Crystal record: Ge4P2BrI (Cm)

This crystal was modelled from Ge4As2BrI (Cm; itself made from Ge2SeTe by substitution) by replacing As by P.

Method
Structure relaxed by PBEsol in the program GPAW. Relaxed separately: the machine-learned potential PET-MAD-S 1.6.

Computing times, on virtual CPUs of a shared server
Method | k-points | One run
PBEsol (GPAW) | 9×9×5 | 2.7 min on 4 CPUs
PET-MAD-S 1.6 | n/a | under 1 s on 1 CPU
One run is the wall time to compute the 8-atom cell from scratch, at fixed geometry with those k-points, plus any analysis of its bands, orbitals and charges, which differs between methods.

The density of states is a broadened average over interpolated bands, and can be 20% or more from the value at the Fermi level itself. The orbitals' densities at the program's own Fermi level add up to more than the PBEsol density of states. Two such values in three are over 10% too low, and some by half. The formation energy's elemental references include the Br2 molecule, the I2 molecule and orthorhombic P.

Structure
The crystal is monoclinic, Cm (No. 8), with a = 13.146 Å, b = 3.883 Å, c = 7.251 Å, β = 103.1°. Its sites are Ge 2a (0.1061, 0, 0.447), 2a (0.3892, 0, 0.149), 2a (0.6431, 0, 0.802), 2a (0.8772, 0, 0.628); P 2a (0.2504, 0, 0.734), 2a (0.4897, 0, 0.503); Br 2a (0.0016, 0, 0.994); I 2a (0.7428, 0, 0.242).

Properties
Method | Formation energy (eV/atom) | Volume per atom (Å³) | Density of states at E_F (states/eV per atom)
PBEsol | −0.086 | 22.53 | 0.05
PET-MAD-S 1.6 | 0.050 | 23.59 | n/a

It has no band gap in PBEsol. Local-orbital PBE in the program CP2K has no result, as its relaxation didn't settle in 14 steps.

Stability
At 0 K, PET-MAD-S 1.6 finds it unstable, with imaginary vibration at the zone centre (down to 108i cm⁻¹).